Hexagonal HfZrAsP from first principles

The starting structure is a calculated one from the Open Quantum Materials Database.

Our DFT code relaxed the cell in r2SCAN, with our DFT code's soft PAW datasets, plane waves to 500 eV, Gaussian smearing of 0.1 eV. A copy was also relaxed with PBEsol (our DFT code).

Computing times, on virtual CPUs of a shared AMD EPYC server
Method | k-points | One run
r2SCAN (our DFT code) | 11×11×3 | 56 s on 1 CPU
PBEsol (our DFT code) | 11×11×3 | 51 s on 1 CPU
MS2 (VASP) | 11×11×3 | not given
HSE06 (our DFT code) | 9×9×3 | 50 s on 6 CPUs
One run is the wall time to compute the 8-atom cell from scratch, at fixed geometry with those k-points, plus any analysis of its bands, orbitals and charges, which differs between methods.

The formation energy's elemental references include orthorhombic P. The resistivity is only the part that phonons cause in a perfect, ordered crystal, by the Boltzmann equation with harmonic phonons and no thermal expansion. In tests, half of 74 compounds measured 1.1 to 2 times r2SCAN's value, or 1.2 to 2.1 times PBEsol's, in part from their defects. A quarter measured more, carbides often several times as much, and a few about a third less than was computed. Spin-orbit coupling is left out, and can matter with Hf: in tests with Ta, W, Re, Ir and Pt, leaving it out put the resistivity 4 to 36% low. The mean over directions is the inverse of the mean conductivity, and is near a polycrystal's value.

{"space_group": "P63mc (No. 186)", "abc_angstrom": [3.736, 3.736, 12.636], "angles": [90, 90, 120], "sites": [["P", "2a", 0, 0, 0.3907], ["As", "2b", 0.6667, 0.3333, 0.1365], ["Zr", "2b", 0.3333, 0.6667, 0.2766], ["Hf", "2b", 0.3333, 0.6667, 0.0005]]}

Method | Formation energy (eV/atom) | Volume per atom (Å³) | Resistivity from phonons at 300 K (mean over directions), in μΩ cm | Bulk modulus (GPa)
r2SCAN | −1.437 | 19.09 | 25.9 | n/a
PBEsol | −1.347 | 18.56 | 22.4 | 143

It has no band gap in r2SCAN, and the states at the Fermi level are mainly Zr d and Hf d. It has none in HSE06 either.

At 0 K, r2SCAN finds no imaginary vibration in a supercell of 256 atoms.